Relaxed structures: In2PAs

Films of In2PAs with (11-20) faces were cut to different thicknesses. Each has the bulk's composition, and bare surfaces. Indices refer to the conventional cell of the ordered crystal (R3m). On the cubic axes of the simpler crystal in which P and As aren't told apart, (11-20) is of the type {110}. The in-plane lattice was held at the bulk's, and all atoms relaxed.

In2PAs (R3m), relaxed in r2SCAN (VASP):
{"group": "R3m", "cell": {"a": 4.247, "c": 41.626}, "sites": [["As", "3a", 0, 0, 0.1866], ["As", "3a", 0, 0, 0.9387], ["In", "3a", 0, 0, 0.0022], ["In", "3a", 0, 0, 0.25], ["In", "3a", 0, 0, 0.4978], ["In", "3a", 0, 0, 0.75], ["P", "3a", 0, 0, 0.4363], ["P", "3a", 0, 0, 0.6884]]}

The (11-20) surface of In2PAs (R3m), 4.2 Å film, relaxed in r2SCAN (VASP):
16
Lattice="14.0924 0 0 -1.2802 7.2446 0 0 0 15.1159" pbc="T T F"
As 10.997 3.328 6.166
As 7.115 5.216 6.158
P 0.761 1.527 6.345
P 3.286 7.029 6.339
In 13.392 3.385 7.225
In 9.52 5.23 7.207
In 3.104 1.613 7.266
In 5.637 7.083 7.253
In 2.464 5.236 7.85
In 10.16 1.608 7.909
In 6.277 3.461 7.863
In 12.752 7.007 7.891
P 3.926 3.406 8.777
P 0.121 5.15 8.771
As 7.755 1.594 8.958
As 10.357 6.951 8.95

The (11-20) surface of In2PAs (R3m), 6.3 Å film, relaxed in r2SCAN (VASP):
24
Lattice="14.0924 0 0 -1.2802 7.2446 0 0 0 17.2317" pbc="T T F"
As 10.927 3.131 6.191
As 6.987 4.933 6.193
P 0.68 1.368 6.331
P 3.154 6.794 6.332
In 9.512 5.238 6.813
In 5.607 7.05 6.836
In 3.118 1.623 6.892
In 13.433 3.436 6.872
In 0.174 0.213 8.616
As 7.76 1.557 8.616
In 10.386 2.077 8.616
P 3.905 3.36 8.616
In 6.445 3.871 8.616
P 0.107 5.159 8.616
In 2.649 5.636 8.616
As 10.362 6.974 8.616
In 3.118 1.623 10.339
In 13.433 3.436 10.359
In 9.512 5.238 10.419
In 5.607 7.05 10.396
P 0.68 1.368 10.9
P 3.154 6.794 10.899
As 10.927 3.131 11.04
As 6.987 4.933 11.039

The (11-20) surface of In2PAs (R3m), 8.5 Å film, relaxed in r2SCAN (VASP):
32
Lattice="14.0924 0 0 -1.2802 7.2446 0 0 0 19.3476" pbc="T T F"
As 10.944 3.144 6.136
As 6.991 4.943 6.133
P 0.684 1.373 6.334
P 3.145 6.798 6.329
In 9.486 5.174 6.914
In 5.582 6.99 6.942
In 3.092 1.576 7.035
In 13.403 3.386 7.009
In 10.321 1.952 8.423
In 6.401 3.767 8.44
In 0.124 0.114 8.489
In 2.614 5.553 8.502
As 7.722 1.49 8.673
P 3.881 3.311 8.691
P 0.087 5.104 8.695
As 10.331 6.904 8.677
P 0.727 1.481 10.653
As 10.971 3.281 10.671
As 7.082 5.113 10.674
P 3.241 6.933 10.656
In 3.254 1.931 10.846
In 7.041 0.144 10.908
In -0.516 3.737 10.858
In 9.681 5.574 10.924
In 2.452 5.198 12.313
In 12.763 7.008 12.339
In 10.126 1.552 12.433
In 6.222 3.367 12.405
P 3.785 3.175 13.019
P 0.044 4.996 13.013
As 7.631 1.321 13.215
As 10.304 6.767 13.212

The (11-20) surface of In2PAs (R3m), 10.6 Å film, relaxed in r2SCAN (VASP):
40
Lattice="14.0924 0 0 -1.2802 7.2446 0 0 0 21.4634" pbc="T T F"
As 6.965 4.885 6.142
As 10.928 3.094 6.151
P 0.66 1.332 6.365
P 3.116 6.748 6.355
In 9.473 5.142 6.854
In 5.564 6.952 6.885
In 3.075 1.545 7.008
In 13.391 3.362 6.983
In 10.323 1.949 8.481
In 6.395 3.758 8.492
In 0.129 0.118 8.569
As 7.72 1.481 8.577
P 3.873 3.301 8.645
P 0.086 5.101 8.649
In 2.613 5.552 8.576
As 10.334 6.899 8.579
In 7.021 0.109 10.732
P 0.717 1.44 10.732
In 3.257 1.915 10.732
As 10.959 3.234 10.732
In -0.521 3.717 10.732
As 7.043 5.053 10.732
In 9.648 5.533 10.732
P 3.208 6.882 10.732
P 3.873 3.301 12.819
P 0.086 5.101 12.814
In 0.129 0.118 12.895
As 7.72 1.481 12.886
In 2.613 5.552 12.887
As 10.334 6.899 12.885
In 10.323 1.949 12.983
In 6.395 3.758 12.972
In 3.075 1.545 14.455
In 13.391 3.362 14.481
In 9.473 5.142 14.61
In 5.564 6.952 14.579
P 0.66 1.332 15.099
P 3.116 6.748 15.108
As 10.928 3.094 15.313
As 6.965 4.885 15.322
